Relaxed structures: YLiSi

Biaxial strain was applied to YLiSi in the (0001) plane. Positive strain is tensile. Indices refer to the conventional cell of the ordered crystal (P-62m). The atoms and the rest of the lattice relaxed, so that the only stress is the imposed one.

YLiSi (P-62m), -1.2% biaxial strain in the (0001) plane, relaxed in PBEsol (GPAW):
{"group": "P-62m", "cell": {"a": 6.855, "c": 4.238}, "sites": [["Li", "3f", 0, 0.7687, 0], ["Si", "1b", 0, 0, 0.5], ["Si", "2c", "1/3", "2/3", 0], ["Y", "3g", 0, 0.4308, 0.5]]}

YLiSi (P-62m), -3.6% biaxial strain in the (0001) plane, relaxed in PBEsol (GPAW):
{"group": "P-62m", "cell": {"a": 6.689, "c": 4.304}, "sites": [["Li", "3f", 0, 0.7704, 0], ["Si", "1b", 0, 0, 0.5], ["Si", "2c", "1/3", "2/3", 0], ["Y", "3g", 0, 0.4358, 0.5]]}

YLiSi (P-62m), -3.6% biaxial strain in the (0001) plane, other dimensions held, relaxed in PBEsol (GPAW):
{"group": "P-62m", "cell": {"a": 6.689, "c": 4.206}, "sites": [["Li", "3f", 0, 0.77, 0], ["Si", "1b", 0, 0, 0.5], ["Si", "2c", "1/3", "2/3", 0], ["Y", "3g", 0, 0.4338, 0.5]]}
